Cs2Na2HfTe4 (C222)

The starting structure is a calculated one, made by putting other elements into a structure from the Materials Project or the Crystallography Open Database and relaxing it with the learned potential PET-OMat.

VASP relaxed the cell in HSE06, with PBE PAW potentials (Na_pv, Te_GW, Cs_sv, Hf_pv), a 450 eV cutoff, Gaussian smearing of 0.02 eV, 25% exact exchange screened at 0.2 1/Å, and energies, forces and stresses corrected to twice the k-points along each axis by r2SCAN's change. A copy was also relaxed with r2SCAN (VASP) and the machine-learned potential MACE-MPA-0.

Computing times, on virtual CPUs of a shared Intel Xeon server
Method | k-points | One run
HSE06 (VASP) | 3×3×3 | not given
r2SCAN (VASP) | 4×4×3 | not given
MS2 (GPAW) | 4×4×3 | 2.9 min on 4 CPUs
MN15-L (VASP) | 4×4×3 | not given
PBE0 (VASP) | 2×2×2 | not given
HSE06+BSE (VASP) | 4×4×4 | not given
MACE-MPA-0 | n/a | under 1 s on 1 CPU
One run is the wall time to compute the 9-atom cell from scratch, at fixed geometry with those k-points, plus any analysis of its bands, orbitals and charges, which differs between methods. Semilocal runs correct the energies, forces and stresses of HSE06 (VASP) for a coarse k-mesh, and a single run's time leaves them out. The time of a method with +BSE in its name includes its semilocal bands and screening, but not the run whose gap it borrows.

Spin-orbit coupling is left out of the properties listed below, though the crystal holds Te. The HSE06 k-mesh is coarse, which can put its gap about 0.05 eV off.

The crystal is orthorhombic (C222). Its primitive cell in JSON:
{"lattice_angstrom": [[3.6501, -7.6906, 0.0], [3.6501, 7.6906, 0.0], [0.0, 0.0, 7.2537]], "species": ["Na", "Na", "Te", "Te", "Te", "Te", "Cs", "Cs", "Hf"], "fractional": [[0.0, 0.0, 0.0], [0.5, 0.5, 0.5], [0.8181, 0.6052, 0.7878], [0.1819, 0.3948, 0.7878], [0.6052, 0.8181, 0.2122], [0.3948, 0.1819, 0.2122], [0.0, 0.5, 0.2497], [0.5, 0.0, 0.7503], [0.5, 0.5, 0.0]]}

At 0 K, PBEsol in the program GPAW finds a vibration that is very soft or unstable.

Band gap (eV): HSE06 gives 2.90, r2SCAN gives 2.43
Formation energy (eV/atom): HSE06 gives −1.132, r2SCAN gives −1.200, MACE-MPA-0 gives −1.014
Volume per atom (Å³): HSE06 gives 45.25, r2SCAN gives 44.35, MACE-MPA-0 gives 44.57
Harmonic-mean hole mass (m_e): r2SCAN gives 0.98

Excitons were added by the Bethe-Salpeter equation (HSE06+BSE, in VASP), on r2SCAN bands moved rigidly to the gap of HSE06. In tests, such excitons' binding energies lay 10 to 90% above those of published calculations. The ions are held still. In a polar crystal their screening weakens the real binding, at times severalfold if it is well under 1 eV. HSE06's gap is often 1 to 3 eV too narrow in a wide-gap crystal, and about 1 eV in a thin film, which puts the excitons too low by as much, and an index up to 15% too high. In HSE06+BSE, the lowest direct exciton's binding energy is 0.97 eV and the lowest bright exciton's energy is 2.23 eV. The binding energy counts from the smallest direct gap, and that exciton is dark or weak.